Relaxed structures: Mg4Pd5Au4

The amount of Hg in Mg4Pd5Au4 was varied, by putting it in place of one Au atom (site 1 of 2) in cells of 26 and 13 atoms. In each cell the atoms and the lattice relaxed.

Mg4Pd5Au4 (C2/m), relaxed in PBEsol:
{"group": "C2/m", "cell": {"a": 14.31, "b": 4.024, "c": 10.112, "beta": 134.93}, "sites": [["Au", "4i", 0.0885, 0, 0.7062], ["Au", "4i", 0.1178, 0.5, 0.5294], ["Mg", "4i", 0.1365, 0, 0.3609], ["Mg", "4i", 0.2243, 0, 0.0879], ["Pd", "2a", 0, 0, 0], ["Pd", "4i", 0.0504, 0.5, 0.8612], ["Pd", "4i", 0.189, 0.5, 0.2394]]}

Mg4Pd5Au4 (C2/m), relaxed in HSE06:
{"group": "C2/m", "cell": {"a": 14.38, "b": 4.082, "c": 10.16, "beta": 134.9}, "sites": [["Au", "4i", 0.0905, 0, 0.7076], ["Au", "4i", 0.1172, 0.5, 0.5267], ["Mg", "4i", 0.1331, 0, 0.3567], ["Mg", "4i", 0.2235, 0, 0.0905], ["Pd", "2a", 0, 0, 0], ["Pd", "4i", 0.0559, 0.5, 0.866], ["Pd", "4i", 0.1897, 0.5, 0.2455]]}

Hg substituting for Au (site 1 of 2) in Mg4Pd5Au4 (C2/m), 12.5% Hg, relaxed in r2SCAN:
26
Lattice="-5.0847 5.1249 2.0279 -5.1048 -5.145 -2.0278 -0.0001 0.0037 8.1019" pbc="T T T"
Pd -4.585 -3.205 -0.002
Mg -2.254 -1.458 -0.001
Au -6.335 -0.951 0.006
Mg -6.478 -2.844 2.028
Au -4.168 -1.266 2.034
Pd -8.273 -0.513 2.028
Pd -1.93 0.538 2.007
Au -6.014 1.216 2.053
Mg -3.722 2.869 2.076
Pd -4.583 -3.218 4.049
Mg -2.283 -1.389 4.049
Au -6.305 -0.933 4.046
Pd -0.014 0.01 4.052
Au -3.868 0.917 4.054
Mg -7.916 1.365 4.058
Pd -5.615 3.203 4.059
Mg -3.709 2.872 6.029
Mg -6.435 -2.804 6.072
Au -4.152 -1.257 6.063
Pd -8.27 -0.549 6.074
Pd -1.924 0.531 6.096
Au -6.026 1.227 6.053
Pd -0.014 0.014 8.101
Hg -3.912 0.882 8.1
Mg -7.899 1.367 8.095
Pd -5.591 3.185 8.098

Hg substituting for Au (site 1 of 2) in Mg4Pd5Au4 (C2/m), 12.5% Hg, relaxed in PBEsol:
26
Lattice="-5.06 5.0931 2.0104 -5.0781 -5.1107 -2.0115 0.0009 0.002 8.0386" pbc="T T T"
Pd -4.573 -3.182 -0.002
Mg -2.248 -1.453 -0.001
Au -6.289 -0.92 0.004
Mg -6.456 -2.823 2.011
Au -4.171 -1.241 2.019
Pd -8.23 -0.498 2.01
Pd -1.917 0.518 1.994
Au -5.964 1.196 2.035
Mg -3.69 2.845 2.055
Pd -4.571 -3.196 4.017
Mg -2.273 -1.393 4.018
Au -6.263 -0.908 4.015
Pd -0.011 0.008 4.02
Au -3.861 0.89 4.021
Mg -7.873 1.371 4.025
Pd -5.574 3.18 4.026
Mg -6.416 -2.788 6.026
Au -4.157 -1.232 6.015
Pd -8.228 -0.531 6.025
Pd -1.912 0.512 6.045
Au -5.973 1.202 6.006
Mg -3.68 2.847 5.984
Pd -0.011 0.011 8.038
Hg -3.893 0.865 8.037
Mg -7.857 1.373 8.031
Pd -5.553 3.164 8.034

Hg substituting for Au (site 1 of 2) in Mg4Pd5Au4 (C2/m), 12.5% Hg, relaxed in HSE06:
26
Lattice="-5.0734 5.1279 2.0387 -5.0986 -5.1527 -2.0396 0.0007 0.0023 8.1508" pbc="T T T"
Pd -4.542 -3.203 -0.002
Mg -2.241 -1.447 -0.002
Au -6.306 -0.952 0.005
Mg -6.449 -2.858 2.041
Au -4.165 -1.251 2.045
Pd -8.249 -0.551 2.04
Pd -1.938 0.575 2.014
Au -5.997 1.195 2.063
Mg -3.733 2.881 2.09
Pd -4.539 -3.216 4.074
Mg -2.273 -1.375 4.074
Au -6.275 -0.935 4.071
Pd -0.017 0.011 4.077
Au -3.879 0.911 4.078
Mg -7.908 1.342 4.081
Pd -5.639 3.194 4.084
Mg -6.403 -2.82 6.108
Au -4.15 -1.242 6.102
Pd -8.247 -0.59 6.109
Pd -1.931 0.566 6.136
Au -6.01 1.204 6.09
Mg -3.722 2.883 6.062
Pd -0.013 0.013 8.149
Hg -3.921 0.88 8.148
Mg -7.893 1.344 8.144
Pd -5.612 3.174 8.144

Hg substituting for Au (site 1 of 2) in Mg4Pd5Au4 (C2/m), 25% Hg, relaxed in r2SCAN:
13
Lattice="0.0001 -0.0003 -4.0597 5.0866 -5.1507 2.0293 -5.1128 -5.1767 2.0296" pbc="T T T"
Pd 5.057 -5.131 -2.03
Hg 1.181 -4.275 -2.029
Mg -2.835 -3.8 -2.03
Pd -0.509 -1.944 -2.03
Mg -1.354 -7.975 -0.001
Au 0.945 -6.452 -0.001
Pd -3.196 -5.683 -0.001
Pd 3.152 -4.608 0
Au -0.953 -3.922 0
Mg 1.363 -2.219 0
Pd 0.49 -8.389 2.03
Mg 2.835 -6.615 2.029
Au -1.245 -6.106 2.027

Hg substituting for Au (site 1 of 2) in Mg4Pd5Au4 (C2/m), 25% Hg, relaxed in PBEsol:
13
Lattice="0.0006 0 -4.0286 5.0591 -5.1128 2.0135 -5.0869 -5.1399 2.015" pbc="T T T"
Pd 5.034 -5.096 -2.015
Hg 1.173 -4.254 -2.014
Mg -2.818 -3.756 -2.014
Pd -0.498 -1.933 -2.015
Mg -1.363 -7.919 0
Au 0.908 -6.384 0
Pd -3.18 -5.631 0
Pd 3.14 -4.592 0
Au -0.926 -3.913 0
Mg 1.367 -2.214 0
Pd 0.476 -8.325 2.015
Mg 2.813 -6.573 2.014
Au -1.229 -6.041 2.013

Hg substituting for Au (site 1 of 2) in Mg4Pd5Au4 (C2/m), 25% Hg, relaxed in HSE06:
13
Lattice="0.0007 -0.0001 -4.0717 5.0826 -5.1591 2.0348 -5.1178 -5.1935 2.0366" pbc="T T T"
Pd 5.05 -5.138 -2.037
Hg 1.164 -4.288 -2.035
Mg -2.848 -3.829 -2.036
Pd -0.538 -1.96 -2.036
Mg -1.342 -8.005 0
Au 0.931 -6.448 -0.001
Pd -3.191 -5.726 -0.001
Pd 3.134 -4.583 0
Au -0.945 -3.953 0
Mg 1.342 -2.209 0
Pd 0.514 -8.401 2.036
Mg 2.839 -6.617 2.035
Au -1.234 -6.118 2.034
